Relaxed structures: In2TeSe

In In2TeSe, one In atom in 16 (next to 1 In and 3 Te) was replaced by Sn or Pb. All runs used one cell of 32 atoms, in which the atoms and the lattice relaxed.

Sn substituting for In (next to 1 In and 3 Te) in In2TeSe (P63mc), 1 in 16, relaxed in r2SCAN+D3(BJ) (VASP):
{"group": "P3m1", "cell": {"a": 8.365, "c": 17.461}, "sites": [["In", "1a", 0, 0, 0.1601], ["In", "1c", "2/3", "1/3", 0.6665], ["In", "1c", "2/3", "1/3", 0.8263], ["In", "3d", 0.0006, 0.5003, 0.1652], ["In", "3d", 0.1669, 0.3337, 0.6667], ["In", "3d", 0.1672, 0.3344, 0.8263], ["In", "3d", 0.5008, 0.0015, 0.325], ["Se", "1a", 0, 0, 0.5993], ["Se", "1c", "2/3", "1/3", 0.0991], ["Se", "3d", 0.0004, 0.5002, 0.5987], ["Se", "3d", 0.1699, 0.3397, 0.0968], ["Sn", "1a", 0, 0, 0.3299], ["Te", "1a", 0, 0, 0.9084], ["Te", "1c", "2/3", "1/3", 0.4091], ["Te", "3d", 0.1703, 0.3405, 0.4121], ["Te", "3d", 0.5001, 0.0001, 0.9094]]}

Sn substituting for In (next to 1 In and 3 Te) in In2TeSe (P63mc), 1 in 16, relaxed in rev-vdW-DF2 (VASP):
{"group": "P3m1", "cell": {"a": 8.418, "c": 17.339}, "sites": [["In", "1a", 0, 0, 0.1577], ["In", "1c", "2/3", "1/3", 0.6653], ["In", "1c", "2/3", "1/3", 0.8276], ["In", "3d", 0.1664, 0.3329, 0.6654], ["In", "3d", 0.1665, 0.3329, 0.8275], ["In", "3d", 0.5021, 0.0043, 0.1648], ["In", "3d", 0.5037, 0.0074, 0.3272], ["Se", "1a", 0, 0, 0.5947], ["Se", "1c", "2/3", "1/3", 0.0926], ["Se", "3d", 0.1681, 0.3362, 0.0952], ["Se", "3d", 0.5, 0.0001, 0.5948], ["Sn", "1a", 0, 0, 0.3283], ["Te", "1a", 0, 0, 0.913], ["Te", "1c", "2/3", "1/3", 0.4176], ["Te", "3d", 0.0001, 0.5, 0.9126], ["Te", "3d", 0.1673, 0.3346, 0.4138]]}

Pb substituting for In (next to 1 In and 3 Te) in In2TeSe (P63mc), 1 in 16, spin-polarized, relaxed in r2SCAN+D3(BJ) (VASP):
{"group": "P3m1", "cell": {"a": 8.377, "c": 17.524}, "sites": [["In", "1a", 0, 0, 0.1498], ["In", "1c", "2/3", "1/3", 0.6672], ["In", "1c", "2/3", "1/3", 0.826], ["In", "3d", 0.002, 0.501, 0.1672], ["In", "3d", 0.0033, 0.5016, 0.3268], ["In", "3d", 0.1668, 0.3336, 0.6674], ["In", "3d", 0.1673, 0.3345, 0.8264], ["Pb", "1a", 0, 0, 0.3244], ["Se", "1a", 0, 0, 0.6003], ["Se", "1c", "2/3", "1/3", 0.1018], ["Se", "3d", 0.0001, 0.5001, 0.6], ["Se", "3d", 0.1734, 0.3469, 0.0949], ["Te", "1a", 0, 0, 0.9081], ["Te", "1c", "2/3", "1/3", 0.4069], ["Te", "3d", 0.1714, 0.3428, 0.4138], ["Te", "3d", 0.5003, 0.0006, 0.9089]]}

Pb substituting for In (next to 1 In and 3 Te) in In2TeSe (P63mc), 1 in 16, spin-polarized, relaxed in rev-vdW-DF2 (VASP):
{"group": "P3m1", "cell": {"a": 8.44, "c": 17.436}, "sites": [["In", "1a", 0, 0, 0.1474], ["In", "1c", "2/3", "1/3", 0.6663], ["In", "1c", "2/3", "1/3", 0.8273], ["In", "3d", 0.0002, 0.5001, 0.1666], ["In", "3d", 0.0018, 0.5009, 0.328], ["In", "3d", 0.1668, 0.3337, 0.6665], ["In", "3d", 0.1675, 0.3349, 0.8275], ["Pb", "1a", 0, 0, 0.3244], ["Se", "1a", 0, 0, 0.5975], ["Se", "1c", "2/3", "1/3", 0.098], ["Se", "3d", 0.0002, 0.5001, 0.597], ["Se", "3d", 0.1739, 0.3477, 0.0925], ["Te", "1a", 0, 0, 0.9105], ["Te", "1c", "2/3", "1/3", 0.4108], ["Te", "3d", 0.1706, 0.3413, 0.416], ["Te", "3d", 0.5003, 0.0005, 0.9119]]}
